Relaxed structures: Pb2SSe

In Pb2SSe, every Pb atom was replaced by Zn, Ge, Cd or Sn. Each began in the structure of Pb2SSe, and the atoms and the lattice relaxed within its symmetry.

Pb2SSe (Amm2), unstable to distortion according to a learned potential, relaxed in r2SCAN+rVV10 (VASP):
{"group": "Amm2", "cell": {"a": 4.358, "b": 4.213, "c": 11.857}, "sites": [["Pb", "2a", 0, 0, 0.3742], ["Pb", "2b", 0.5, 0, 0.6311], ["S", "2b", 0.5, 0, 0.8576], ["Se", "2a", 0, 0, 0.1371]]}

Pb2SSe (Amm2), unstable to distortion according to a learned potential, relaxed in LDA (CP2K):
{"group": "Amm2", "cell": {"a": 4.254, "b": 4.137, "c": 11.508}, "sites": [["Pb", "2a", 0, 0, 0.3747], ["Pb", "2b", 0.5, 0, 0.6307], ["S", "2b", 0.5, 0, 0.86], ["Se", "2a", 0, 0, 0.1346]]}

Zn2SSe (Amm2), unstable to distortion according to a learned potential, relaxed in r2SCAN+rVV10 (VASP):
{"group": "Amm2", "cell": {"a": 3.568, "b": 3.549, "c": 12.521}, "sites": [["S", "2b", 0.5, 0, 0.8632], ["Se", "2a", 0, 0, 0.1297], ["Zn", "2a", 0, 0, 0.3337], ["Zn", "2b", 0.5, 0, 0.6734]]}

Zn2SSe (Amm2), unstable to distortion according to a learned potential, relaxed in LDA (CP2K):
{"group": "Amm2", "cell": {"a": 3.504, "b": 3.49, "c": 12.351}, "sites": [["S", "2b", 0.5, 0, 0.8643], ["Se", "2a", 0, 0, 0.127], ["Zn", "2a", 0, 0, 0.3344], ["Zn", "2b", 0.5, 0, 0.6743]]}

Ge2SSe (Amm2), unstable to distortion according to a learned potential, relaxed in r2SCAN+rVV10 (VASP):
{"group": "Amm2", "cell": {"a": 3.933, "b": 3.934, "c": 11.044}, "sites": [["Ge", "2a", 0, 0, 0.6349], ["Ge", "2b", 0.5, 0, 0.3589], ["S", "2b", 0.5, 0, 0.1458], ["Se", "2a", 0, 0, 0.8604]]}

Ge2SSe (Amm2), unstable to distortion according to a learned potential, relaxed in LDA (CP2K):
{"group": "Amm2", "cell": {"a": 3.868, "b": 3.87, "c": 10.651}, "sites": [["Ge", "2a", 0, 0, 0.6296], ["Ge", "2b", 0.5, 0, 0.3632], ["S", "2b", 0.5, 0, 0.1427], ["Se", "2a", 0, 0, 0.8644]]}

Cd2SSe (Amm2), unstable to distortion according to a learned potential, relaxed in r2SCAN+rVV10 (VASP):
{"group": "Amm2", "cell": {"a": 3.872, "b": 3.806, "c": 12.631}, "sites": [["Cd", "2a", 0, 0, 0.3482], ["Cd", "2b", 0.5, 0, 0.6596], ["S", "2b", 0.5, 0, 0.8672], ["Se", "2a", 0, 0, 0.125]]}

Cd2SSe (Amm2), unstable to distortion according to a learned potential, relaxed in LDA (CP2K):
{"group": "Amm2", "cell": {"a": 3.829, "b": 3.771, "c": 12.334}, "sites": [["Cd", "2a", 0, 0, 0.3485], ["Cd", "2b", 0.5, 0, 0.6592], ["S", "2b", 0.5, 0, 0.8689], ["Se", "2a", 0, 0, 0.1233]]}

Sn2SSe (Amm2), relaxed in r2SCAN+rVV10 (VASP):
{"group": "Amm2", "cell": {"a": 4.155, "b": 4.171, "c": 11.648}, "sites": [["S", "2b", 0.5, 0, 0.1506], ["Se", "2a", 0, 0, 0.8548], ["Sn", "2a", 0, 0, 0.6229], ["Sn", "2b", 0.5, 0, 0.3717]]}

Sn2SSe (Amm2), relaxed in LDA (CP2K):
{"group": "Amm2", "cell": {"a": 4.097, "b": 4.116, "c": 11.325}, "sites": [["S", "2b", 0.5, 0, 0.1467], ["Se", "2a", 0, 0, 0.8593], ["Sn", "2a", 0, 0, 0.6213], ["Sn", "2b", 0.5, 0, 0.3727]]}

Sn2SSe (Amm2), held on the lattice of Pb2SSe, relaxed in r2SCAN+rVV10 (VASP):
{"group": "Amm2", "cell": {"a": 4.358, "b": 4.212, "c": 11.86}, "sites": [["S", "2b", 0.5, 0, 0.8497], ["Se", "2a", 0, 0, 0.1449], ["Sn", "2a", 0, 0, 0.3714], ["Sn", "2b", 0.5, 0, 0.634]]}

Sn2SSe (Amm2), held on the lattice of Pb2SSe, relaxed in LDA (CP2K):
{"group": "Amm2", "cell": {"a": 4.254, "b": 4.135, "c": 11.516}, "sites": [["S", "2b", 0.5, 0, 0.853], ["Se", "2a", 0, 0, 0.1411], ["Sn", "2a", 0, 0, 0.3746], ["Sn", "2b", 0.5, 0, 0.6313]]}
